Tetragonal Co7Rh from first principles

This crystal was derived from Fe7Ir (I4/mmm) by replacing Fe by Co, then replacing Ir by Rh.

VASP relaxed the cell in r2SCAN, with PBE PAW potentials (Co, Rh_pv), a 450 eV cutoff, Gaussian smearing of 0.1 eV. That geometry also served for TM (VASP). A copy was also relaxed with PBEsol (VASP).

Computing times, on virtual CPUs of a shared Intel Xeon server
Method | k-points | One run
r2SCAN (VASP) | 9×9×9 | not given
r2SCAN (GPAW) | 9×9×9 | 24 min on 8 CPUs
PBEsol (VASP) | 9×9×9 | not given
TM (VASP) | 9×9×9 | not given
PBEsol+DMFT (w2dynamics) | 12×12×12 | not given
One run is the wall time to compute the 8-atom cell from scratch, at fixed geometry with those k-points, plus any analysis of its bands, orbitals and charges, which differs between methods. DMFT's k-points and times are for primitive cells, which can have fewer atoms, and one run covers its bands and all the iterations of its loop.

A machine-learned potential finds that this structure, once disturbed, distorts and gains at least 77 meV per atom. r2SCAN tends to overstate a metal's moments. TM is Tao and Mo's meta-GGA, which comes from an expansion of the density matrix. The density of states is a broadened average over interpolated bands, and can be 20% or more from the value at the Fermi level itself. The spins were started parallel, and another order may lie lower. The k-mesh alone can make changes of about 3% in the density of states, so its trend here is hardly resolved.

Method | Formation energy (eV/atom) | Spin moment per atom (μB) | Volume per atom (Å³) | Density of states at E_F (states/eV per atom)
r2SCAN | −0.017 | 1.80 | 11.47 | 0.91
PBEsol | 0.138 | 1.63 | 11.06 | 1.23
TM | n/a | 1.72 | n/a | 1.16

It has no band gap in r2SCAN, and the states at the Fermi level are mainly Co d. The machine-learned potential MACE-MPA-0 has no result, as it relaxes the parent to another structure. Dynamical mean-field theory (PBEsol+DMFT in w2dynamics; U = 7.3 eV and J = 0.88 eV on Co d; U = 4.5 eV and J = 0.67 eV on Rh d) describes the paramagnet at 600 K. Such results depend on U and J. The paramagnet is a metal whose quasiparticles are damped, so its mass enhancement is rough. It has a mass enhancement of 4.1 and unscreened d moments of up to 1.3 μB.

data_Co7Rh
_symmetry_space_group_name_H-M 'I4/mmm'
_symmetry_Int_Tables_number 139
_cell_length_a 3.996
_cell_length_b 3.996
_cell_length_c 11.494
_cell_angle_alpha 90
_cell_angle_beta 90
_cell_angle_gamma 90
loop_
_atom_site_label
_atom_site_fract_x
_atom_site_fract_y
_atom_site_fract_z
Co1 0 0 0
Co2 0 0 0.2488
Co3 0 0.5 0.1315
Rh1 0 0 0.5